Computed properties of BiInSb4Te9 (Cm)

The starting structure is that of Sb2Te3 (R-3m), with 1/6 of the Sb replaced by In and 1/6 of the Sb replaced by Bi in one ordered arrangement.

The geometry is from PBE+D3(BJ) (VASP, 450 eV cutoff) under symmetry constraints. Values from the machine-learned potential PET-MAD-S 1.6+D3(BJ) follow a separate relaxation.

Computing times, on virtual CPUs of a shared server
Method | k-points | One run
PBE+D3(BJ) (VASP) | 6×6×3 | 5.2 min on 6 CPUs
PET-MAD-S 1.6+D3(BJ) | n/a | under 1 s on 1 CPU
One run is the wall time to compute the 15-atom cell from scratch, at fixed geometry with those k-points, plus any analysis of its bands, orbitals and charges, which differs between methods.

Formation energy (eV/atom): PBE+D3(BJ) gives −0.162, PET-MAD-S 1.6+D3(BJ) gives −0.224
Volume per atom (Å³): PBE+D3(BJ) gives 31.59, PET-MAD-S 1.6+D3(BJ) gives 32.81
Bulk modulus (GPa): PET-MAD-S 1.6+D3(BJ) gives 30

It has no band gap in PBE+D3(BJ).

At 0 K, PET-MAD-S 1.6+D3(BJ) finds no imaginary vibration in a supercell of 60 atoms.

The crystal is monoclinic (Cm). Its primitive cell in POSCAR format:
BiInSb4Te9
1.0
0 -4.2899 0
-11.1137 2.1449 0.0122
4.9508 0 -9.9441
In Sb Te Bi
1 4 9 1
Direct
0.2666 0.5333 0.1978
0.5994 0.1988 0.1981
0.7352 0.4704 0.8038
0.9329 0.8658 0.2008
0.4005 0.8009 0.8044
0.4688 0.9377 0.6246
0.8566 0.7132 0.3597
0.9995 0.999 0.0018
0.8071 0.6141 0.6316
0.1933 0.3867 0.3641
0.3327 0.6654 0.0029
0.1427 0.2855 0.6284
0.5272 0.0543 0.3728
0.6713 0.3425 0.0083
0.0662 0.1323 0.8008

In has 6 Te at 2.94 to 3.11 Å; Bi has 6 Te at 3.05 to 3.25 Å; Sb has 6 Te at 2.94 to 3.18 Å.